Relaxed structures: MgO

In MgO, a fraction x of the Mg atoms was replaced by Ni. Every composition used one cell of 8 atoms with 4 of these sites, and the atoms and the lattice relaxed.

Mg3NiO4 (Pm-3m), spin-polarized, not the ground state, relaxed in PBEsol (VASP):
{"group": "Pm-3m", "cell": {"a": 4.171}, "sites": [["Mg", "3c", 0, 0.5, 0.5], ["Ni", "1a", 0, 0, 0], ["O", "1b", 0.5, 0.5, 0.5], ["O", "3d", 0, 0, 0.5]]}

MgNiO2 (P4/mmm), spin-polarized, relaxed in PBEsol (VASP):
{"group": "P4/mmm", "cell": {"a": 2.934, "c": 4.122}, "sites": [["Mg", "1d", 0.5, 0.5, 0.5], ["Ni", "1a", 0, 0, 0], ["O", "1b", 0, 0, 0.5], ["O", "1c", 0.5, 0.5, 0]]}
